Relaxed structures: Ga2O3

The outermost plane of Ga on both faces of a (100) film of Ga2O3 was replaced by Al or In. The film has 20 atoms in its cell. They relaxed, at the in-plane lattice that an earlier step gave it.

A (100) film of Ga2O3, about 12 Å thick, relaxed in LDA (Quantum ESPRESSO):
20
Lattice="3.0204 0 0 0 5.7589 0 0 0 22.9865" pbc="T T F"
O 1.51 1.635 6.532
O 1.51 4.116 6.518
Ga 0 2.878 6.789
Ga 1.51 5.752 7.389
O 0 5.744 8.446
O 0 2.896 8.672
Ga 1.51 2.865 9.692
Ga 0 0.059 10.381
O 1.51 1.262 10.545
O 1.51 4.477 10.583
O 0 3.069 12.441
O 0 5.612 12.403
Ga 1.51 4.272 12.606
Ga 0 1.466 13.295
O 1.51 1.435 14.315
O 1.51 4.345 14.54
Ga 0 4.338 15.597
Ga 1.51 1.453 16.198
O 0 0.214 16.469
O 0 2.695 16.455

A (100) film of Ga2O3, about 12 Å thick, with Al for the outermost Ga, relaxed in LDA (Quantum ESPRESSO):
20
Lattice="3.0204 0 0 0 5.7589 0 0 0 22.9511" pbc="T T F"
O 1.51 1.686 6.599
O 1.51 4.07 6.586
Al 0 2.88 6.85
Ga 1.51 5.754 7.378
O 0 5.745 8.439
O 0 2.895 8.647
Ga 1.51 2.866 9.673
Ga 0 0.063 10.365
O 1.51 1.267 10.53
O 1.51 4.477 10.566
O 0 3.064 12.422
O 0 5.613 12.385
Ga 1.51 4.267 12.586
Ga 0 1.464 13.278
O 1.51 1.436 14.304
O 1.51 4.345 14.512
Ga 0 4.335 15.573
Al 1.51 1.45 16.102
O 0 0.26 16.365
O 0 2.645 16.352

A (100) film of Ga2O3, about 12 Å thick, with In for the outermost Ga, relaxed in LDA (Quantum ESPRESSO):
20
Lattice="3.0204 0 0 0 5.7589 0 0 0 22.9511" pbc="T T F"
O 1.51 1.484 6.299
O 1.51 4.263 6.287
In 0 2.875 6.563
Ga 1.51 5.749 7.348
O 0 5.743 8.408
O 0 2.894 8.659
Ga 1.51 2.863 9.68
Ga 0 0.054 10.359
O 1.51 1.254 10.525
O 1.51 4.481 10.563
O 0 3.077 12.426
O 0 5.608 12.388
Ga 1.51 4.277 12.592
Ga 0 1.468 13.271
O 1.51 1.437 14.292
O 1.51 4.346 14.543
Ga 0 4.34 15.603
In 1.51 1.456 16.388
O 0 0.067 16.664
O 0 2.846 16.652
